Relaxed structures: In2GaAlP4

One point defect at a time was put into In2GaAlP4: Al-on-P antisite (next to 1 Al and 3 In); P vacancy (next to 3 Al and 1 In); Ga interstitial. The perfect cell has 32 atoms. Its lattice was held, and the atoms relaxed.

A neutral Al-on-P antisite (next to 1 Al and 3 In) in In2GaAlP4 (P3m1), 32-atom cell, relaxed in PBEsol (VASP):
{"group": "P3m1", "cell": {"a": 7.986, "c": 13.176}, "sites": [["Al", "1c", "2/3", "1/3", 0.5851], ["Al", "1c", "2/3", "1/3", 0.7717], ["Al", "3d", 0.1678, 0.3355, 0.7507], ["Ga", "1c", "2/3", "1/3", 0.2468], ["Ga", "3d", 0.1647, 0.3294, 0.2481], ["In", "1a", 0, 0, 0.5016], ["In", "1a", 0, 0, 0.9931], ["In", "3d", 0.0002, 0.5001, 0.4898], ["In", "3d", 0.0051, 0.5025, 0.0021], ["P", "1a", 0, 0, 0.308], ["P", "1a", 0, 0, 0.801], ["P", "1c", "2/3", "1/3", 0.0683], ["P", "3d", 0.0027, 0.5014, 0.2993], ["P", "3d", 0.0058, 0.5029, 0.8103], ["P", "3d", 0.1638, 0.3276, 0.071], ["P", "3d", 0.1689, 0.3378, 0.5702]]}

A neutral P vacancy (next to 3 Al and 1 In) in In2GaAlP4 (P3m1), 32-atom cell, spin-polarized, relaxed in PBEsol (VASP):
{"group": "P3m1", "cell": {"a": 7.986, "c": 13.176}, "sites": [["Al", "1c", "2/3", "1/3", 0.7493], ["Al", "3d", 0.1751, 0.3503, 0.7576], ["Ga", "1c", "2/3", "1/3", 0.2515], ["Ga", "3d", 0.1638, 0.3277, 0.2444], ["In", "1a", 0, 0, 0.5015], ["In", "1a", 0, 0, 0.9418], ["In", "3d", 0.0034, 0.5017, 0.499], ["In", "3d", 0.0061, 0.5031, 0.0079], ["P", "1a", 0, 0, 0.3082], ["P", "1c", "2/3", "1/3", 0.0732], ["P", "1c", "2/3", "1/3", 0.5697], ["P", "3d", 0.0029, 0.5015, 0.3037], ["P", "3d", 0.1535, 0.3071, 0.0631], ["P", "3d", 0.1662, 0.3324, 0.5782], ["P", "3d", 0.5026, 0.0052, 0.8126]]}

A neutral Ga interstitial in In2GaAlP4 (P3m1), 32-atom cell, relaxed in PBEsol (VASP):
33
Lattice="3.9931 -6.9162 0 -7.9861 0 0 0 0 -13.1762" pbc="T T T"
In -1.974 -5.82 -13.099
In 1.974 -5.82 -13.099
In -3.993 -2.376 -13.099
In 0 -2.401 -13.099
P -1.981 -5.824 -10.56
P 1.981 -5.824 -10.56
P -3.993 -2.375 -10.56
P 0 -2.392 -10.56
Al 0 -0.07 -9.942
Al -2.002 -3.524 -9.836
Al 2.002 -3.524 -9.836
Al -3.993 -0.076 -9.836
P 0 -0.071 -7.589
P -1.997 -3.528 -7.474
P 1.997 -3.528 -7.474
P -3.993 -0.068 -7.474
In -2.057 -5.867 -6.553
In 2.057 -5.867 -6.553
In 0 -2.308 -6.553
In -3.993 -2.374 -6.532
Ga 0 -4.682 -4.949
P -3.993 -2.376 -3.996
P -2.061 -5.871 -3.942
P 2.061 -5.871 -3.942
P 0 -2.302 -3.942
Ga -5.94 -3.5 -3.23
Ga -2.047 -3.5 -3.23
Ga -3.993 -0.129 -3.23
Ga 0 -0.071 -3.1
P -2.001 -3.525 -0.885
P 2.001 -3.525 -0.885
P -3.993 -0.076 -0.885
P 0 -0.069 -0.783
